Cubic Rb2KCoH6 from first principles

The starting structure is a calculated one from the Alexandria database (agm002279774).

Structure relaxed by HSE06 in our DFT code. Also run on that structure: r2SCAN+rVV10 (our DFT code). Relaxed separately: r2SCAN (our DFT code) and the machine-learned potential PET-OMat-S+D3(BJ).

Computing times, on virtual CPUs of a shared Intel Xeon server
Method | k-points | One run
HSE06 (our DFT code) | 6×6×6 | 2 min on 2 CPUs
HSE06 (VASP) | 3×3×3 | not given
r2SCAN (our DFT code) | 6×6×6 | 62 s on 1 CPU
r2SCAN+rVV10 (our DFT code) | 6×6×6 | 29 s on 1 CPU
HISS (our DFT code) | 3×3×3 | 62 s on 1 CPU
PET-OMat-S+D3(BJ) | n/a | under 1 s on 1 CPU
One run is the wall time to compute the 10-atom cell from scratch, at fixed geometry with those k-points, plus any analysis of its bands, orbitals and charges, which differs between methods. Semilocal runs correct the energies, forces and stresses of HSE06 (VASP) for a coarse k-mesh, and a single run's time leaves them out.

The properties listed below are for a state with no moment on Co.

Property | Method and value
Band gap (eV) | HSE06 gives 4.38, r2SCAN gives 2.44, r2SCAN+rVV10 gives 2.38
Formation energy (eV/atom) | HSE06 gives −0.258, r2SCAN gives −0.290, PET-OMat-S+D3(BJ) gives −0.276
Volume per atom (Å³) | HSE06 gives 14.81, r2SCAN gives 14.61, PET-OMat-S+D3(BJ) gives 14.22
Bulk modulus (GPa) | PET-OMat-S+D3(BJ) gives 28
Harmonic-mean electron mass (m_e) | r2SCAN gives 0.815, r2SCAN+rVV10 gives 0.808
Shear modulus (GPa) | PET-OMat-S+D3(BJ) gives 17
Debye temperature from elasticity (K) | PET-OMat-S+D3(BJ) gives 318
Highest TO phonon at Γ (cm⁻¹) | PET-OMat-S+D3(BJ) gives 1805

In HSE06 the gap is nearly direct; the valence edge is mainly Co d.

At 0 K, PBEsol in our DFT code finds no imaginary vibration at the zone centre.

The crystal is cubic, Fm-3m (No. 225), with a = 8.398 Å. Its sites are H 24e (0, 0, 0.313); K 4a (0, 0, 0); Co 4b (0, 0, 1/2); Rb 8c (1/4, 1/4, 1/4). K has 6 H at 2.63 Å; Co has 6 H at 1.57 Å.